Computed properties of Cu4Zn2Si2S6TeSe (Pm)

This crystal was modelled from Cu2ZnSiS3Te (Cm) by rearranging the S and Te atoms into a pattern of space group Cc, then replacing 50% of the Te by Se in an ordered pattern.

Method
We optimised the atoms and lattice with plane-wave PBEsol in GPAW, keeping the symmetry. We then ran the hybrid HSE06 (VASP) on the result. For comparison we relaxed it with the machine-learned potential SevenNet-0.

Computing times, on virtual CPUs of a shared Intel Xeon server
Method | k-points | One run
PBEsol (GPAW) | 4×4×4 | 6.2 min on 8 CPUs
r2SCAN (VASP) | 4×4×4 | not given
HSE06 (VASP) | 2×2×2 | not given
TPSSh (VASP) | 2×2×2 | not given
SevenNet-0 | n/a | under 1 s on 1 CPU
One run is the wall time to compute the 16-atom cell from scratch, at fixed geometry with those k-points, plus any analysis of its bands, orbitals and charges, which differs between methods.

Spin-orbit coupling is left out of the properties listed below, though the crystal holds Te. The formation energy's elemental references include the S8 molecule.

Structure
data_Cu4Zn2Si2S6TeSe
_symmetry_space_group_name_H-M 'Pm'
_symmetry_Int_Tables_number 6
_cell_length_a 6.539
_cell_length_b 7.494
_cell_length_c 6.569
_cell_angle_alpha 90
_cell_angle_beta 109.2
_cell_angle_gamma 90
loop_
_atom_site_label
_atom_site_fract_x
_atom_site_fract_y
_atom_site_fract_z
Si1 0.2414 0.5 0.757
Si2 0.738 0 0.2467
S1 0.3594 0.2696 0.6274
S2 0.8701 0.2375 0.1427
S3 0.3859 0 0.1432
Se1 0.8713 0.5 0.6434
Te1 0.8525 0 0.6434
S4 0.349 0.5 0.1096
Cu1 0.7171 0.2664 0.7876
Cu2 0.2436 0.2495 0.2549
Zn1 0.2683 0 0.7666
Zn2 0.7302 0.5 0.2481

Properties
Property | Method and value
Band gap (eV) | PBEsol gives 0.49, HSE06 gives 1.62
Formation energy (eV/atom) | PBEsol gives −0.476, SevenNet-0 gives −0.464
Volume per atom (Å³) | PBEsol gives 19.00, SevenNet-0 gives 19.75
Bulk modulus (GPa) | SevenNet-0 gives 65

In PBEsol the gap is direct in this ordered cell; the valence edge is mainly Cu d, Te p and Se p.

Stability
At 0 K, SevenNet-0 finds no imaginary vibration in a supercell of 64 atoms.